Bi2Sb2STe2Se3 (Pm)

This crystal was derived from Bi2Sb2STe5 (Pm; itself made from Bi2Te3 by substitution) by replacing 60% of the Te by Se in an ordered pattern.

How was it computed?
PBE+D3(BJ): plane-wave DFT (VASP), gave the structure
PBE0@PBE: hybrid DFT (GPAW), at the PBE+D3(BJ) geometry

Computing times, on virtual CPUs of a shared server
Method | k-points | One run
PBE+D3(BJ) (VASP) | 4×6×3 | not given
r2SCAN+D4 (VASP) | 4×6×3 | not given
PBE0@PBE (GPAW) | 2×3×2 | 3.6 min on 2 CPUs
One run is the wall time to compute the 10-atom cell from scratch, at fixed geometry with those k-points, plus any analysis of its bands, orbitals and charges, which differs between methods.

Spin-orbit coupling is left out of the properties listed below, though the crystal holds Bi and Te. The formation energy's elemental references include the S8 molecule.

Where are the atoms?
{"space_group": "Pm (No. 6)", "abc_angstrom": [7.176, 4.14, 9.967], "angles": [90, 103.83, 90], "sites": [["S", "1a", 0.7922, 0, 0.3521], ["Sb", "1b", 0.0936, 0.5, 0.7948], ["Sb", "1b", 0.8959, 0.5, 0.2106], ["Te", "1a", 0.0029, 0, 0.0098], ["Te", "1a", 0.192, 0, 0.6108], ["Se", "1b", 0.2849, 0.5, 0.3642], ["Se", "1b", 0.5046, 0.5, 0.0051], ["Se", "1b", 0.7215, 0.5, 0.6422], ["Bi", "1a", 0.5967, 0, 0.8033], ["Bi", "1a", 0.4157, 0, 0.207]]}

What is known of its stability?
At 0 K, the machine-learned potential PET-OMAD-S+D3(BJ) finds no imaginary vibration in a supercell of 80 atoms. Its PBE+D3(BJ) energy of mixing from Bi2Sb2STe5 and Bi2Sb2SSe5 in the Pm structure is +11 meV/atom.

What does the calculation predict?
Method | Band gap (eV) | Formation energy (eV/atom) | Volume per atom (Å³)
PBE+D3(BJ) | 0.22 | −0.271 | 28.75
PBE0@PBE | 1.09 | n/a | n/a

The PBE+D3(BJ) gap is so narrow that the bands may be crossed or inverted.